Computed properties of Ca2CdWO6 (R3)

Ca2CdWO6 was derived from Mg2CdTeO6 (R3) by replacing Mg by Ca, then replacing Te by W.

We optimised the atoms and lattice with plane-wave r2SCAN in our DFT code, keeping the symmetry. For comparison we relaxed it with the hybrid HSE06 (our DFT code), PBEsol (our DFT code) and the machine-learned potential CHGNet 0.3.0+D3(BJ).

Computing times, on virtual CPUs of a shared AMD EPYC server
Method | k-points | One run
r2SCAN (our DFT code) | 5×5×5 | 45 s on 1 CPU
PBEsol (our DFT code) | 5×5×5 | 26 s on 1 CPU
r2SCAN+D3(BJ)-ATM (our DFT code) | 5×5×5 | 22 s on 1 CPU
SCAN+rVV10 (VASP) | 5×5×5 | not given
B1WC (VASP) | 3×3×3 | not given
HSE06 (our DFT code) | 3×3×3 | 48 s on 1 CPU
CHGNet 0.3.0+D3(BJ) | n/a | under 1 s on 1 CPU
One run is the wall time to compute the 10-atom cell from scratch, at fixed geometry with those k-points, plus any analysis of its bands, orbitals and charges, which differs between methods. Semilocal runs correct the energies, forces and stresses of B1WC (VASP) and HSE06 (our DFT code) for a coarse k-mesh, and a single run's time leaves them out.

Spin-orbit coupling is left out of the properties listed below, though the crystal holds W. The HSE06 k-mesh is coarse, which can put its gap about 0.05 eV off.

Band gap (eV): r2SCAN gives 3.61, HSE06 gives 4.67, PBEsol gives 3.15
Formation energy (eV/atom): r2SCAN gives −2.616, HSE06 gives −2.414, PBEsol gives −2.452
Volume per atom (Å³): r2SCAN gives 13.12, HSE06 gives 13.19, PBEsol gives 13.00, CHGNet 0.3.0+D3(BJ) gives 13.41
Mean static permittivity: r2SCAN gives 17.5, PBEsol gives 18.4
Bulk modulus (GPa): HSE06 gives 111, PBEsol gives 118, CHGNet 0.3.0+D3(BJ) gives 97
Harmonic-mean electron mass (m_e): r2SCAN gives 1.293, HSE06 gives 1.100, PBEsol gives 1.127

In r2SCAN the gap is indirect; the valence edge is mainly O p.

At 0 K, r2SCAN finds no imaginary vibration at the zone centre.

The crystal is trigonal (R3). Its primitive cell in extended XYZ format, in Å:
10
Lattice="2.8186 1.6273 4.7673 -2.8186 1.6273 4.7673 0 -3.2546 4.7673" pbc="T T T"
O 2.251 0.103 8.163
O -1.036 -2.001 8.163
O -1.214 1.898 8.163
O -1.511 -0.143 5.609
O 0.631 1.38 5.609
O 0.879 -1.237 5.609
Ca 0 0 0.284
Ca 0 0 7.463
Cd 0 0 11.339
W 0 0 4.344

Ca has 6 O at 2.27 to 2.46 Å; Cd has 6 O at 2.20 to 2.42 Å; W has 6 O at 1.88 to 1.98 Å.